Relaxed structures: HfO2

Films of HfO2 with (110) faces were cut to different thicknesses. Each has the bulk's composition, and bare surfaces. The in-plane lattice was held at the bulk's, and all atoms relaxed.

The (110) surface of HfO2 (P42/mnm), 6.8 Å film, relaxed in LDA (VASP):
12
Lattice="3.1803 0 0 0 6.7551 0 0 0 19.0122" pbc="T T F"
O 0 0 6.372
Hf 1.59 0 7.476
O 1.59 2.097 7.748
O 1.59 4.659 7.748
Hf 0 3.378 8.096
O 0 0 9.019
O 0 3.378 9.994
Hf 0 0 10.916
O 1.59 1.281 11.265
O 1.59 5.474 11.265
Hf 1.59 3.378 11.536
O 0 3.378 12.641

The (110) surface of HfO2 (P42/mnm), 10.1 Å film, relaxed in LDA (VASP):
18
Lattice="3.1803 0 0 0 6.7551 0 0 0 22.3899" pbc="T T F"
O 0 0 6.53
Hf 1.59 0 7.66
O 1.59 2.123 7.68
O 1.59 4.633 7.68
Hf 0 3.378 7.929
O 0 0 9.156
O 0 3.378 9.874
Hf 0 0 11.195
O 1.59 1.358 11.195
Hf 1.59 3.378 11.195
O 1.59 5.398 11.195
O 0 3.378 12.516
O 0 0 13.234
Hf 0 3.378 14.461
Hf 1.59 0 14.73
O 1.59 2.123 14.71
O 1.59 4.633 14.71
O 0 0 15.86

The (110) surface of HfO2 (P42/mnm), 13.5 Å film, relaxed in LDA (VASP):
24
Lattice="3.1803 0 0 0 6.7551 0 0 0 25.7675" pbc="T T F"
O 0 0 6.402
Hf 1.59 0 7.52
O 1.59 2.113 7.71
O 1.59 4.643 7.71
Hf 0 3.378 8.026
O 0 0 9.035
O 0 3.378 9.952
Hf 0 0 10.995
O 1.59 1.33 11.161
O 1.59 5.425 11.161
Hf 1.59 3.378 11.372
O 0 3.378 12.6
O 0 0 13.167
Hf 1.59 0 14.395
O 1.59 2.047 14.606
O 1.59 4.708 14.606
Hf 0 3.378 14.773
O 0 0 15.815
O 0 3.378 16.733
Hf 0 0 17.741
O 1.59 1.265 18.058
O 1.59 5.49 18.058
Hf 1.59 3.378 18.247
O 0 3.378 19.365
